In6As5Sb (Pm)

The starting structure is that of InAs (F-43m), with 1/6 of the As replaced by Sb in one ordered arrangement.

We optimised the atoms and lattice with plane-wave r2SCAN in our DFT code, keeping the symmetry. For comparison we relaxed it with PBE (our DFT code).

Computing times, on virtual CPUs of a shared Intel Xeon (Granite Rapids) server
Method | k-points | One run
r2SCAN (our DFT code) | 4×6×3 | 4.1 min on 2 CPUs
r2SCAN (VASP) | 4×6×3 | not given
PBE (our DFT code) | 4×6×3 | 4.3 min on 1 CPU
r2SCAN+D3(BJ)+SOC (our DFT code) | 4×6×3 | 7.5 min on 6 CPUs
One run is the wall time to compute the 12-atom cell from scratch, at fixed geometry with those k-points, plus any analysis of its bands, orbitals and charges, which differs between methods.

The hardness isn't simulated, but is estimated as 0.151 times the shear modulus, by Teter's empirical rule. In tests on known covalent crystals, that was typically within 20% of the measured hardness, and at times 50% off. It leaves out the hardening of real samples by alloying, dopants and other defects.

data_In6As5Sb
_symmetry_space_group_name_H-M 'Pm'
_symmetry_Int_Tables_number 6
_cell_length_a 7.577
_cell_length_b 4.373
_cell_length_c 10.715
_cell_angle_alpha 90
_cell_angle_beta 90.04
_cell_angle_gamma 90
loop_
_atom_site_label
_atom_site_fract_x
_atom_site_fract_y
_atom_site_fract_z
As1 0.0007 0 0
As2 0.669 0 0.3401
As3 0.8363 0.5 0.6673
As4 0.1637 0.5 0.3335
As5 0.3296 0 0.6603
In1 0.1546 0.5 0.087
In2 0.6803 0 0.0933
In3 0.8355 0.5 0.4204
In4 0.9997 0 0.7508
In5 0.3312 0 0.4125
In6 0.4997 0.5 0.7364
Sb1 0.4997 0.5 0.9983

Formation energy (eV/atom): r2SCAN gives −0.353, PBE gives −0.209
Volume per atom (Å³): r2SCAN gives 29.59, PBE gives 30.71
Bulk modulus (GPa): PBE gives 46
Vickers hardness estimate (GPa): PBE gives 3.6

It has no band gap in r2SCAN. The hybrid PBE0 in our DFT code has no result, as its electronic state failed the program's own checks. The tight-binding model GFN1-xTB has no result, as it failed a test of convergence.

At 0 K, PBE finds no imaginary vibration at the zone centre.